Computed properties of ZrTi5AgIn (Pmm2)

ZrTi5AgIn was built from Zr6AgIn (Pm-3) by replacing 83.3% of the Zr by Ti in an ordered pattern.

Method
r2SCAN: meta-GGA DFT, gave the structure
PBEsol: plane-wave DFT, relaxed for itself
SevenNet-l3i5: machine-learned potential, relaxed for itself

Computing times, on virtual CPUs of a shared Intel Xeon server
Method | k-points | One run
r2SCAN | 7×7×7 | 1.9 min on 1 CPU
PBEsol | 7×7×7 | 1.7 min on 1 CPU
SevenNet-l3i5 | n/a | under 1 s on 1 CPU
One run is the wall time to compute the 8-atom cell from scratch, at fixed geometry with those k-points, plus any analysis of its bands, orbitals and charges, which differs between methods.

The density of states is a broadened average over interpolated bands, and can be 20% or more from the value at the Fermi level itself.

Structure
data_ZrTi5AgIn
_symmetry_space_group_name_H-M 'Pmm2'
_symmetry_Int_Tables_number 25
_cell_length_a 5.234
_cell_length_b 5.261
_cell_length_c 5.255
_cell_angle_alpha 90
_cell_angle_beta 90
_cell_angle_gamma 90
loop_
_atom_site_label
_atom_site_fract_x
_atom_site_fract_y
_atom_site_fract_z
Ti1 0 0.2477 0.5095
Ti2 0.2437 0.5 0.9974
Ti3 0.5 0 0.7474
Zr1 0.5 0 0.2385
Ag1 0 0 0.9964
In1 0.5 0.5 0.5038

Properties
Formation energy (eV/atom): r2SCAN gives −0.072, PBEsol gives −0.100, SevenNet-l3i5 gives −0.081
Volume per atom (Å³): r2SCAN gives 18.09, PBEsol gives 17.51, SevenNet-l3i5 gives 18.36
Bulk modulus (GPa): PBEsol gives 120, SevenNet-l3i5 gives 109
Density of states within 0.4 eV of E_F (states/eV per atom): r2SCAN gives 1.10, PBEsol gives 1.17
Shear modulus (GPa): PBEsol gives 59, SevenNet-l3i5 gives 21
Debye temperature from elasticity (K): PBEsol gives 385, SevenNet-l3i5 gives 237

It has no band gap in r2SCAN, and the states at the Fermi level are mainly Ti d.

Stability
At 0 K, r2SCAN finds no imaginary vibration at the zone centre. Its r2SCAN energy of mixing from Zr6AgIn and Ti6AgIn in the Pm-3 structure is +24 meV/atom.